Computed properties of Ti5In4Ge (P4/mmm)

Ti5In4Ge was derived from Ti5In4Ga (P4/mmm) by replacing Ga by Ge.

r2SCAN: meta-GGA DFT (VASP), gave the structure
HSE06: hybrid DFT (VASP), at the r2SCAN geometry
PBEsol: plane-wave DFT (VASP), relaxed for itself
MACE-MPA-0: machine-learned potential, relaxed for itself

Computing times, on virtual CPUs of a shared Intel Xeon server
Method | k-points | One run
r2SCAN (VASP) | 10×10×2 | not given
r2SCAN (GPAW) | 10×10×2 | 2.4 min on 8 CPUs
PBEsol (VASP) | 10×10×2 | not given
OFR2 (VASP) | 10×10×2 | not given
rSCAN (VASP) | 10×10×2 | not given
HSE06 (VASP) | 10×10×2 | not given
HSEsol (VASP) | 10×10×2 | not given
MACE-MPA-0 | n/a | under 1 s on 1 CPU
One run is the wall time to compute the 10-atom cell from scratch, at fixed geometry with those k-points, plus any analysis of its bands, orbitals and charges, which differs between methods. HSE06 (VASP) takes its exact exchange from every second k-point along each axis. HSEsol (VASP) takes its exact exchange from every second k-point along each axis.

HSE06 tends to make a metal's bands too wide and its moments too large, so a GGA is often nearer to measurement. The density of states is a broadened average over interpolated bands, and can be 20% or more from the value at the Fermi level itself.

The crystal is tetragonal (P4/mmm). Its primitive cell in JSON:
{"lattice_angstrom": [[2.0917, 0.0, 2.0917], [2.0917, 0.0, -2.0917], [0.0, 20.9386, 0.0]], "species": ["Ti", "Ti", "Ti", "Ti", "Ti", "Ge", "In", "In", "In", "In"], "fractional": [[0.0, 0.0, 0.0], [0.0, 0.0, 0.2052], [0.0, 0.0, 0.7948], [0.0, 0.0, 0.415], [0.0, 0.0, 0.585], [0.5, 0.5, 0.5], [0.5, 0.5, 0.1027], [0.5, 0.5, 0.8973], [0.5, 0.5, 0.3095], [0.5, 0.5, 0.6905]]}

Property | r2SCAN | HSE06 | PBEsol | MACE-MPA-0
Formation energy (eV/atom) | −0.298 | n/a | −0.281 | −0.229
Volume per atom (Å³) | 18.32 | n/a | 17.80 | 18.38
Bulk modulus (GPa) | n/a | n/a | n/a | 103
Density of states at E_F (states/eV per atom) | 0.67 | 0.42 | 0.78 | n/a

It has no band gap in r2SCAN, and the states at the Fermi level are mainly Ti d. It has none in HSE06 or HSEsol either.

At 0 K, MACE-MPA-0 finds no imaginary vibration in a supercell of 40 atoms.